Relaxed structures: Al4Te4BrClI2

In Al4Te4BrClI2, every Te atom was replaced by S or Se. Each began in the structure of Al4Te4BrClI2, and the atoms and the lattice relaxed within its symmetry.

Al4Te4BrClI2 (P1), relaxed in r2SCAN+D3(BJ):
12
Lattice="-0.5289 -4.084 6.571 0.5278 -4.0832 -6.5708 7.8911 2.0429 0.226" pbc="T T T"
Al 0.621 -4.079 -6.404
I 3.998 -4.081 -4.179
Br 1.818 -4.088 -1.267
Te 5.604 -6.112 -0.835
Te 5.597 -2.054 -0.831
Al 0.077 -4.089 0.183
Al 5.408 0.004 0.836
Al 5.393 -4.085 0.874
Te -0.115 -6.13 1.867
Te -0.118 -2.037 1.856
I 3.483 -4.083 2.471
Cl 1.17 -4.081 5.372

Al4Te4BrClI2 (P1), relaxed in r2SCAN+D3(BJ)-ATM:
12
Lattice="-0.5296 -4.0898 6.6126 0.5278 -4.0884 -6.612 7.907 2.0464 0.2282" pbc="T T T"
Al 0.618 -4.084 -6.449
I 4.014 -4.085 -4.202
Br 1.814 -4.094 -1.275
Te 5.61 -6.12 -0.824
Te 5.602 -2.055 -0.82
Al 0.074 -4.094 0.178
Al 5.42 0.004 0.848
Al 5.405 -4.09 0.884
Te -0.112 -6.138 1.862
Te -0.114 -2.041 1.852
I 3.498 -4.088 2.485
Cl 1.167 -4.088 5.409

Al4S4BrClI2 (P1), relaxed in rVV10:
12
Lattice="-1.6818 -3.7823 6.621 1.682 -3.7812 -6.6215 7.0338 1.8912 -1.2525" pbc="T T T"
Al 8.678 -1.89 -7.755
I 4.989 -3.782 -4.715
Br 1.31 -3.783 -1.732
S 4.67 -5.675 -1.497
S 4.665 -1.888 -1.498
Al 6.993 -1.89 -1.139
Al 4.721 -3.781 -0.146
Al 4.729 0 -0.141
S -0.001 -5.671 1.468
S 0.003 -1.893 1.472
I 3.322 -3.78 1.919
Cl -0.463 -3.782 5.032

Al4S4BrClI2 (P1), relaxed in r2SCAN+D3(BJ)-ATM:
12
Lattice="-1.5938 -3.7531 6.7012 1.5938 -3.751 -6.7012 7.063 1.8766 -1.1686" pbc="T T T"
Al 8.599 -1.875 -7.748
I 4.952 -3.752 -4.764
Br 1.276 -3.753 -1.697
S 4.71 -5.629 -1.408
S 4.706 -1.874 -1.408
Al 7.003 -1.875 -1.052
Al 4.779 -3.751 -0.073
Al 4.784 0 -0.071
S -0.001 -5.626 1.452
S 0.001 -1.878 1.455
I 3.378 -3.751 1.952
Cl -0.404 -3.753 5.139

Al4S4BrClI2 (P1), relaxed in HSE06+D3(BJ):
12
Lattice="-1.6998 -3.7165 6.5498 1.7001 -3.7154 -6.5502 6.853 1.8584 -1.3077" pbc="T T T"
Al 1.683 -3.716 -6.396
I 4.904 -3.715 -4.748
Br 1.28 -3.717 -1.682
S 4.544 -5.578 -1.561
S 4.542 -1.854 -1.561
Al 4.576 -3.716 -0.23
Al 4.589 0.001 -0.222
Al -0.02 -3.716 0.157
S -0.01 -5.574 1.492
S -0.001 -1.858 1.496
I 3.219 -3.714 1.815
Cl -0.506 -3.716 4.994

Al4Se4BrClI2 (P1), relaxed in rVV10:
12
Lattice="-1.8536 -3.9037 6.7745 1.8532 -3.9036 -6.7747 7.2445 1.9519 -1.4442" pbc="T T T"
Al 9.039 -1.952 -8.12
I 5.298 -3.905 -4.957
Se 4.715 -5.857 -1.751
Se 4.709 -1.95 -1.751
Br 1.304 -3.906 -1.747
Al 7.181 -1.951 -1.349
Al 4.864 -3.903 -0.242
Al 4.87 0 -0.24
Se 0.069 -5.854 1.61
Se 0.072 -1.954 1.613
I 3.46 -3.9 1.831
Cl -0.644 -3.904 5.166

Al4Se4BrClI2 (P1), relaxed in r2SCAN+D3(BJ)-ATM:
12
Lattice="-1.7745 -3.862 6.8629 1.7743 -3.8609 -6.8625 7.2767 1.9308 -1.3714" pbc="T T T"
Al 8.97 -1.93 -8.122
I 5.279 -3.862 -5.029
Se 4.77 -5.793 -1.665
Br 1.259 -3.863 -1.705
Se 4.766 -1.93 -1.666
Al 7.193 -1.931 -1.262
Al 4.925 -3.861 -0.184
Al 4.929 0 -0.184
Se 0.059 -5.791 1.592
Se 0.06 -1.932 1.594
I 3.522 -3.859 1.848
Cl -0.607 -3.862 5.288

Al4Se4BrClI2 (P1), relaxed in HSE06+D3(BJ):
12
Lattice="-1.8546 -3.8199 6.6799 1.8542 -3.8196 -6.6799 7.0739 1.9101 -1.475" pbc="T T T"
Al 8.878 -1.91 -8.033
I 5.209 -3.82 -4.951
Se 4.602 -5.732 -1.78
Se 4.598 -1.907 -1.779
Br 1.271 -3.822 -1.698
Al 7.018 -1.91 -1.35
Al 4.739 -3.82 -0.299
Al 4.748 0.001 -0.295
Se 0.06 -5.729 1.613
Se 0.066 -1.911 1.615
I 3.37 -3.817 1.743
Cl -0.673 -3.819 5.104

Al4Se4BrClI2 (P1), held on the lattice of Al4Te4BrClI2, relaxed in r2SCAN+D3(BJ):
12
Lattice="-0.527 -4.0815 6.5715 0.5327 -4.0862 -6.5741 7.888 2.0365 0.2249" pbc="T T T"
Al 0.545 -4.08 -6.423
I 4.107 -4.093 -4.135
Br 1.708 -4.08 -1.319
Se 5.646 -6.12 -0.541
Se 5.643 -2.058 -0.535
Al 0.012 -4.086 0.162
Al 5.471 -4.091 0.888
Al 5.472 -0.003 0.855
Se 7.745 -4.092 1.786
Se 7.733 0 1.778
I 3.613 -4.092 2.525
Cl 1.049 -4.076 5.328

Al4Se4BrClI2 (P1), held on the lattice of Al4Te4BrClI2, relaxed in rVV10:
12
Lattice="-0.5543 -4.1232 6.4402 0.5562 -4.124 -6.4406 7.9161 2.06 0.1915" pbc="T T T"
Al 0.591 -4.117 -6.29
I 4.082 -4.127 -4.054
Br 1.765 -4.124 -1.317
Se 5.668 -6.171 -0.618
Se 5.673 -2.08 -0.612
Al 0.034 -4.129 0.175
Al 5.469 0.001 0.803
Al 5.464 -4.129 0.854
Se 7.768 -4.134 1.797
Se 7.752 0.007 1.782
I 3.575 -4.127 2.51
Cl 1.053 -4.12 5.168

Al4Se4BrClI2 (P1), held on the lattice of Al4Te4BrClI2, relaxed in r2SCAN+D3(BJ)-ATM:
12
Lattice="-0.5268 -4.0879 6.6101 0.5302 -4.0906 -6.6116 7.9054 2.0413 0.2289" pbc="T T T"
Al 0.539 -4.086 -6.462
I 4.119 -4.095 -4.159
Br 1.704 -4.087 -1.322
Se 5.655 -6.126 -0.529
Se 5.653 -2.058 -0.524
Al 0.008 -4.092 0.159
Al 5.485 -4.095 0.898
Al 5.486 -0.001 0.865
Se 7.762 -4.096 1.787
Se 7.75 0.001 1.779
I 3.628 -4.094 2.537
Cl 1.047 -4.085 5.366

Al4Se4BrClI2 (P1), held on the lattice of Al4Te4BrClI2, relaxed in HSE06+D3(BJ):
12
Lattice="-0.5296 -4.0234 6.3063 0.5237 -4.0195 -6.3044 7.7585 2.0164 0.2078" pbc="T T T"
Al 0.557 -4.016 -6.13
I 3.97 -4.013 -3.99
Br 1.736 -4.026 -1.255
Se 5.566 -6.01 -0.618
Se 5.576 -2.022 -0.613
Al 0.027 -4.029 0.202
Al 5.356 -4.019 0.825
Al 5.364 0.009 0.773
Se 7.589 -4.026 1.816
Se 7.575 0.013 1.801
I 3.497 -4.014 2.443
Cl 1.056 -4.028 5.08
